Trigonal InGa3N2As2 from first principles

InGa3N2As2 was derived from InGa3P2As2 (R3m; itself made from GaP by substitution) by replacing P by N.

Method
Structure relaxed by r2SCAN in a DFT program. Relaxed separately: PBEsol and the machine-learned potential PET-MAD-S 1.6.

Computing times, on virtual CPUs of a shared AMD EPYC server
Method | k-points | One run
r2SCAN | 11×11×11 | 3.4 min on 1 CPU
PBEsol | 11×11×11 | 2.4 min on 1 CPU
HSEsol | 6×6×6 | 63 s on 4 CPUs
HSE06 | 10×10×10 | 63 s on 16 CPUs
PET-MAD-S 1.6 | n/a | under 1 s on 1 CPU
One run is the wall time to compute the 8-atom cell from scratch, at fixed geometry with those k-points, plus any analysis of its bands, orbitals and charges, which differs between methods.

The hardness isn't simulated, but is estimated as 0.151 times the shear modulus, by Teter's empirical rule. In tests on known covalent crystals, that was typically within 20% of the measured hardness, and at times 50% off. It leaves out the hardening of real samples by alloying, dopants and other defects.

Structure
data_InGa3N2As2
_symmetry_space_group_name_H-M 'R3m'
_symmetry_Int_Tables_number 160
_cell_length_a 3.638
_cell_length_b 3.638
_cell_length_c 37.406
_cell_angle_alpha 90
_cell_angle_beta 90
_cell_angle_gamma 120
loop_
_atom_site_label
_atom_site_fract_x
_atom_site_fract_y
_atom_site_fract_z
N1 0 0 0.8097
N2 0 0 0.3172
Ga1 0 0 0.9979
Ga2 0 0 0.7573
Ga3 0 0 0.4895
As1 0 0 0.0632
As2 0 0 0.5555
In1 0 0 0.2597

Properties
Property | Method and value
Formation energy (eV/atom) | r2SCAN gives −0.014, PBEsol gives 0.049, PET-MAD-S 1.6 gives −0.032
Volume per atom (Å³) | r2SCAN gives 17.86, PBEsol gives 17.67, PET-MAD-S 1.6 gives 17.79
Bulk modulus (GPa) | PBEsol gives 85, PET-MAD-S 1.6 gives 88
Vickers hardness estimate (GPa) | PBEsol gives 4.5, PET-MAD-S 1.6 gives 5.2

It has no band gap in r2SCAN. It has none in HSE06 either.

Stability
At 0 K, PBEsol finds no imaginary vibration at the zone centre.